Tetragonal TiAg2Al5 from first principles

TiAg2Al5 was modelled from TiCo2Al5 (I4/mmm) by replacing Co by Ag.

How was it computed?
We optimised the atoms and lattice with plane-wave r2SCAN, keeping the symmetry. For comparison we relaxed it with the hybrid HSE06, PBEsol and the machine-learned potential MACE-MPA-0.

Computing times, on virtual CPUs of a shared AMD EPYC server
Method | k-points | One run
r2SCAN | 9×9×9 | 57 s on 1 CPU
PBEsol | 9×9×9 | 41 s on 1 CPU
r2SCAN+rVV10 | 9×9×9 | 51 s on 2 CPUs
HSE06 | 7×7×7 | 73 s on 4 CPUs
HSE12 | 7×7×7 | 48 s on 4 CPUs
MACE-MPA-0 | n/a | under 1 s on 1 CPU
One run is the wall time to compute the 8-atom cell from scratch, at fixed geometry with those k-points, plus any analysis of its bands, orbitals and charges, which differs between methods.

HSE06 tends to make a metal's bands too wide and its moments too large, so a GGA is often nearer to measurement. The density of states is a broadened average over interpolated bands, and can be 20% or more from the value at the Fermi level itself.

Where are the atoms?
data_TiAg2Al5
_symmetry_space_group_name_H-M 'I4/mmm'
_symmetry_Int_Tables_number 139
_cell_length_a 3.934
_cell_length_b 3.934
_cell_length_c 16.529
_cell_angle_alpha 90
_cell_angle_beta 90
_cell_angle_gamma 90
loop_
_atom_site_label
_atom_site_fract_x
_atom_site_fract_y
_atom_site_fract_z
Al1 0 0 0.5
Al2 0 0.5 0.1224
Ti1 0 0 0
Ag1 0 0 0.2616

What does the calculation predict?
Property | r2SCAN | HSE06 | PBEsol | MACE-MPA-0
Formation energy (eV/atom) | −0.214 | −0.222 | −0.231 | −0.226
Volume per atom (Å³) | 15.99 | 16.15 | 15.81 | 16.05
Bulk modulus (GPa) | 108 | 99 | 109 | 91
Density of states at E_F (states/eV per atom) | 0.24 | 0.19 | 0.25 | n/a
Shear modulus (GPa) | 64 | 53 | 62 | 43
Debye temperature from elasticity (K) | 462 | 421 | 453 | 380
Highest phonon at Γ (cm⁻¹) | n/a | 333 | 329 | 299

It has no band gap in r2SCAN, and the states at the Fermi level are mainly Ti d and Al p. It has none in HSE06 or HSE12 either.

What is known of its stability?
At 0 K, PBEsol finds no imaginary vibration at the zone centre.